Relaxed structures: Pd2AgSn

The amount of Ni in Pd2AgSn was varied, by putting it in place of one Pd atom in cells of 32, 16 and 8 atoms. In each cell the atoms and the lattice relaxed.

Pd2AgSn (Fm-3m), relaxed in LDA (Quantum ESPRESSO):
{"group": "Fm-3m", "cell": {"a": 6.328}, "sites": [["Ag", "4a", 0, 0, 0], ["Pd", "8c", 0.25, 0.25, 0.25], ["Sn", "4b", 0, 0, 0.5]]}

Pd2AgSn (Fm-3m), relaxed in LAK (VASP):
{"group": "Fm-3m", "cell": {"a": 6.622}, "sites": [["Ag", "4a", 0, 0, 0], ["Pd", "8c", 0.25, 0.25, 0.25], ["Sn", "4b", 0, 0, 0.5]]}

Pd2AgSn (Fm-3m), relaxed in HSE06 (our DFT code):
{"group": "Fm-3m", "cell": {"a": 6.443}, "sites": [["Ag", "4a", 0, 0, 0], ["Pd", "8c", 0.25, 0.25, 0.25], ["Sn", "4b", 0, 0, 0.5]]}

Ni substituting for Pd in Pd2AgSn (Fm-3m), 6.25% Ni, relaxed in r2SCAN (our DFT code):
{"group": "F-43m", "cell": {"a": 12.848}, "sites": [["Ag", "16e", 0.1218, 0.1218, 0.1218], ["Ag", "16e", 0.1258, 0.1258, 0.6258], ["Ni", "4a", 0, 0, 0], ["Pd", "4b", 0, 0, 0.5], ["Pd", "4c", 0.25, 0.25, 0.25], ["Pd", "4d", 0.25, 0.25, 0.75], ["Pd", "24f", 0, 0, 0.2524], ["Pd", "24g", 0.0005, 0.25, 0.25], ["Sn", "16e", 0.1221, 0.1221, 0.8779], ["Sn", "16e", 0.1257, 0.1257, 0.3743]]}

Ni substituting for Pd in Pd2AgSn (Fm-3m), 6.25% Ni, relaxed in PBEsol (our DFT code):
{"group": "F-43m", "cell": {"a": 12.749}, "sites": [["Ag", "16e", 0.1219, 0.1219, 0.1219], ["Ag", "16e", 0.1257, 0.1257, 0.6257], ["Ni", "4a", 0, 0, 0], ["Pd", "4b", 0, 0, 0.5], ["Pd", "4c", 0.25, 0.25, 0.25], ["Pd", "4d", 0.25, 0.25, 0.75], ["Pd", "24f", 0, 0, 0.2524], ["Pd", "24g", 0.0004, 0.25, 0.25], ["Sn", "16e", 0.1222, 0.1222, 0.8778], ["Sn", "16e", 0.1257, 0.1257, 0.3743]]}

Ni substituting for Pd in Pd2AgSn (Fm-3m), 6.25% Ni, relaxed in HSE06 (our DFT code):
{"group": "F-43m", "cell": {"a": 12.851}, "sites": [["Ag", "16e", 0.1216, 0.1216, 0.1216], ["Ag", "16e", 0.126, 0.126, 0.626], ["Ni", "4a", 0, 0, 0], ["Pd", "4b", 0, 0, 0.5], ["Pd", "4c", 0.25, 0.25, 0.25], ["Pd", "4d", 0.25, 0.25, 0.75], ["Pd", "24f", 0, 0, 0.2534], ["Pd", "24g", 0.0005, 0.25, 0.25], ["Sn", "16e", 0.1216, 0.1216, 0.8784], ["Sn", "16e", 0.1259, 0.1259, 0.3741]]}

Ni substituting for Pd in Pd2AgSn (Fm-3m), 12.5% Ni, relaxed in r2SCAN (our DFT code):
{"group": "P-43m", "cell": {"a": 6.408}, "sites": [["Ag", "4e", 0.2456, 0.2456, 0.7544], ["Ni", "1a", 0, 0, 0], ["Pd", "1b", 0.5, 0.5, 0.5], ["Pd", "3c", 0, 0.5, 0.5], ["Pd", "3d", 0, 0, 0.5], ["Sn", "4e", 0.2457, 0.2457, 0.2457]]}

Ni substituting for Pd in Pd2AgSn (Fm-3m), 12.5% Ni, relaxed in PBEsol (our DFT code):
{"group": "P-43m", "cell": {"a": 6.359}, "sites": [["Ag", "4e", 0.2456, 0.2456, 0.7544], ["Ni", "1a", 0, 0, 0], ["Pd", "1b", 0.5, 0.5, 0.5], ["Pd", "3c", 0, 0.5, 0.5], ["Pd", "3d", 0, 0, 0.5], ["Sn", "4e", 0.2461, 0.2461, 0.2461]]}

Ni substituting for Pd in Pd2AgSn (Fm-3m), 12.5% Ni, relaxed in HSE06 (our DFT code):
{"group": "P-43m", "cell": {"a": 6.409}, "sites": [["Ag", "4e", 0.2458, 0.2458, 0.7542], ["Ni", "1a", 0, 0, 0], ["Pd", "1b", 0.5, 0.5, 0.5], ["Pd", "3c", 0, 0.5, 0.5], ["Pd", "3d", 0, 0, 0.5], ["Sn", "4e", 0.2455, 0.2455, 0.2455]]}

Ni substituting for Pd in Pd2AgSn (Fm-3m), 25% Ni, relaxed in r2SCAN (our DFT code):
8
Lattice="3.1541 0 3.1541 3.1541 0 -3.1541 0 6.5042 0" pbc="T T T"
Pd 1.577 1.626 -1.577
Pd 1.577 4.878 -1.577
Ag 0 0.053 0
Sn 3.154 0.052 0
Sn 0 3.2 0
Ag 3.154 3.199 0
Ni 1.577 1.626 1.577
Pd 1.577 4.878 1.577

Ni substituting for Pd in Pd2AgSn (Fm-3m), 25% Ni, relaxed in PBEsol (our DFT code):
8
Lattice="3.1286 0 3.1286 3.1286 0 -3.1286 0 6.4662 0" pbc="T T T"
Pd 1.564 1.617 -1.564
Pd 1.564 4.85 -1.564
Sn 3.129 0.048 0
Ag 0 0.053 0
Sn 0 3.185 0
Ag 3.129 3.18 0
Ni 1.564 1.617 1.564
Pd 1.564 4.85 1.564

Ni substituting for Pd in Pd2AgSn (Fm-3m), 25% Ni, relaxed in LDA (Quantum ESPRESSO):
8
Lattice="3.0954 0 3.0954 3.0954 0 -3.0954 0 6.4055 0" pbc="T T T"
Pd 1.548 1.601 -1.548
Pd 1.548 4.804 -1.548
Sn 3.095 0.05 0
Ag 0 0.054 0
Ag 3.095 3.149 0
Sn 0 3.153 0
Ni 1.548 1.601 1.548
Pd 1.548 4.804 1.548

Ni substituting for Pd in Pd2AgSn (Fm-3m), 25% Ni, relaxed in LAK (VASP):
8
Lattice="3.2438 0 3.2438 3.2438 0 -3.2438 0 6.6624 0" pbc="T T T"
Pd 1.622 1.666 -1.622
Pd 1.622 4.997 -1.622
Ag 0 0.052 0
Sn 3.244 0.063 0
Sn 0 3.268 0
Ag 3.244 3.279 0
Ni 1.622 1.666 1.622
Pd 1.622 4.997 1.622

Ni substituting for Pd in Pd2AgSn (Fm-3m), 25% Ni, relaxed in HSE06 (our DFT code):
8
Lattice="3.1575 0 3.1575 3.1575 0 -3.1575 0 6.4931 0" pbc="T T T"
Pd 1.579 1.623 -1.579
Pd 1.579 4.87 -1.579
Ag 0 0.052 0
Sn 3.157 0.056 0
Sn 0 3.191 0
Ag 3.157 3.195 0
Ni 1.579 1.623 1.579
Pd 1.579 4.87 1.579
